Relaxed structures: Sn3Ge4S3Se4

In Sn3Ge4S3Se4, one Ge atom in 12 (site 2 of 4) was replaced by Li or Al. All runs used one cell of 42 atoms, in which the atoms and the lattice relaxed.

Sn3Ge4S3Se4 (Cm), relaxed in PBEsol:
{"group": "Cm", "cell": {"a": 7.021, "b": 3.969, "c": 22.953, "beta": 96.65}, "sites": [["Ge", "2a", 0.0323, 0, 0.0015], ["Ge", "2a", 0.0959, 0.5, 0.7232], ["Ge", "2a", 0.2362, 0.5, 0.1289], ["Ge", "2a", 0.3145, 0, 0.8621], ["S", "2a", 0.0481, 0, 0.1948], ["S", "2a", 0.2027, 0, 0.6609], ["S", "2a", 0.3408, 0, 0.0672], ["Se", "2a", 0.136, 0.5, 0.9333], ["Se", "2a", 0.2651, 0.5, 0.3476], ["Se", "2a", 0.4215, 0.5, 0.794], ["Se", "2a", 0.4848, 0, 0.5076], ["Sn", "2a", 0.137, 0, 0.4263], ["Sn", "2a", 0.3614, 0.5, 0.5861], ["Sn", "2a", 0.4235, 0, 0.2665]]}

Sn3Ge4S3Se4 (Cm), relaxed in r2SCAN (doubtful: it relaxed to a cell whose proportions differ from the given one's by over 8%):
{"group": "Cm", "cell": {"a": 7.597, "b": 3.976, "c": 23.134, "beta": 98.83}, "sites": [["Ge", "2a", 0.0285, 0.5, 0.8598], ["Ge", "2a", 0.1054, 0, 0.7211], ["Ge", "2a", 0.3791, 0, 0.1279], ["Ge", "2a", 0.4531, 0.5, 0.9991], ["S", "2a", 0.1709, 0, 0.199], ["S", "2a", 0.2414, 0.5, 0.0691], ["S", "2a", 0.471, 0, 0.661], ["Se", "2a", 0.0373, 0, 0.5087], ["Se", "2a", 0.1021, 0.5, 0.3507], ["Se", "2a", 0.3048, 0, 0.9341], ["Se", "2a", 0.3794, 0.5, 0.7947], ["Sn", "2a", 0.2097, 0.5, 0.5834], ["Sn", "2a", 0.2797, 0, 0.4249], ["Sn", "2a", 0.3375, 0.5, 0.2666]]}

Li substituting for Ge (site 2 of 4) in Sn3Ge4S3Se4 (Cm), 1 in 12, relaxed in PBEsol:
42
Lattice="0.0824 -6.8766 -0.0248 5.9965 3.3669 -0.0248 -2.1775 1.2572 22.7559" pbc="T T T"
S -0.04 -4.552 1.499
S 1.949 -1.125 1.509
S 3.922 2.311 1.499
Ge 0.178 -2.365 2.892
Ge 4.195 -2.422 2.87
Ge 2.137 1.028 2.892
S 1.921 -3.396 4.419
S 3.902 0.034 4.419
S -0.108 0.063 4.43
Sn 0.016 -4.564 6.043
Sn 1.983 -1.145 6.046
Sn 3.96 2.268 6.043
Se 3.898 -2.25 7.898
Se -0.123 -2.203 7.907
Se 1.846 1.208 7.907
Sn 1.937 -3.398 9.689
Sn 3.911 0.022 9.689
Sn -0.115 0.066 9.727
Se -0.121 -4.488 11.528
Se 1.858 -1.073 11.544
Se 3.826 2.349 11.528
Sn 3.97 -2.292 13.33
Sn -0.079 -2.222 13.361
Sn 1.885 1.179 13.361
S 1.848 -3.328 14.998
S -0.168 0.097 14.983
S 3.806 0.064 14.998
Ge 0.094 -4.547 16.476
Ge 2.004 -1.157 16.486
Ge 3.985 2.192 16.476
Se -0.163 -2.203 18.034
Se 3.879 -2.24 18.027
Se 1.826 1.243 18.034
Ge 2.083 -3.477 19.573
Ge 4.053 -0.066 19.573
Li 0.01 -0.006 19.604
Se -0.137 -4.478 21.173
Se 1.86 -1.074 21.177
Se 3.809 2.357 21.173
Ge 0.116 -2.29 22.715
Ge 2.041 1.045 22.715
Ge -2.027 1.17 22.741

Li substituting for Ge (site 2 of 4) in Sn3Ge4S3Se4 (Cm), 1 in 12, relaxed in r2SCAN:
42
Lattice="0.2851 -7.0242 -0.105 6.2257 3.2653 -0.105 -2.7819 1.6062 22.8589" pbc="T T T"
S 4.232 -4.725 1.416
S 6.208 -1.303 1.416
S 2.013 -1.162 1.48
Ge 4.516 -2.607 2.772
Ge 0.294 -2.446 2.839
Ge 2.266 0.968 2.839
S 1.916 -3.39 4.453
S 3.894 0.036 4.453
S -0.345 0.199 4.587
Sn 0.051 -4.601 6.026
Sn 2.026 -1.17 5.997
Sn 4.01 2.257 6.026
Se 3.92 -2.263 7.865
Se -0.339 -2.089 8.008
Se 1.639 1.338 8.008
Sn 1.997 -3.438 9.592
Sn 3.976 -0.01 9.592
Sn -0.302 0.175 9.768
Se -0.299 -4.399 11.498
Se 3.66 2.458 11.498
Se 1.632 -0.942 11.591
Sn 4.118 -2.378 13.167
Sn -0.235 -2.124 13.32
Sn 1.722 1.265 13.32
S -0.497 0.287 14.927
S 1.657 -3.167 14.959
S 3.571 0.148 14.959
Ge 0.057 -4.49 16.389
Ge 1.949 -1.125 16.419
Ge 3.917 2.196 16.389
Se 3.762 -2.172 17.97
Se -0.561 -2.054 18.03
Se 1.498 1.513 18.03
Ge 2.024 -3.434 19.466
Ge 3.986 -0.036 19.466
Li -0.197 0.114 19.561
Se -0.489 -4.335 21.159
Se 1.528 -0.882 21.237
Se 3.51 2.591 21.159
Ge -0.165 -2.13 22.687
Ge 1.762 1.208 22.687
Ge -2.492 1.439 22.786

Al substituting for Ge (site 2 of 4) in Sn3Ge4S3Se4 (Cm), 1 in 12, relaxed in PBEsol:
42
Lattice="0.0396 -6.8763 -0.0143 5.9749 3.4039 -0.0143 -2.0905 1.2069 22.9286" pbc="T T T"
Ge 2.181 -3.481 0.026
Ge 0.188 -0.109 0.016
Ge 4.105 -0.148 0.026
S -0.102 -4.555 1.493
S 1.977 -1.141 1.454
S 3.894 2.366 1.493
Ge 0.106 -2.391 2.939
Ge 4.158 -2.401 2.915
Ge 2.124 1.104 2.939
S 1.88 -3.421 4.401
S -0.054 0.031 4.414
S 3.902 0.083 4.401
Sn 0.008 -4.592 6.089
Sn 2.001 -1.155 6.092
Sn 3.981 2.289 6.089
Se -0.092 -2.235 7.924
Se 1.89 1.197 7.924
Se 3.905 -2.255 7.975
Sn 1.961 -3.421 9.76
Sn -0.048 0.028 9.76
Sn 3.944 0.012 9.76
Se -0.1 -4.531 11.647
Se 3.874 2.352 11.647
Se 1.902 -1.098 11.663
Sn -0.034 -2.28 13.436
Sn 3.959 -2.286 13.439
Sn 1.958 1.17 13.436
S 1.875 -3.362 15.184
S -0.087 0.05 15.227
S 3.849 0.057 15.184
Ge 0.07 -4.62 16.59
Ge 2.004 -1.157 16.564
Ge 4.035 2.25 16.59
Se 3.996 -2.307 18.275
Se -0.125 -2.107 18.288
Se 1.763 1.162 18.288
Ge 2.071 -3.476 19.744
Ge 4.046 -0.056 19.744
Al -0.047 0.027 19.785
Se -0.103 -4.626 21.293
Se 1.763 -1.018 21.314
Se 3.955 2.402 21.293
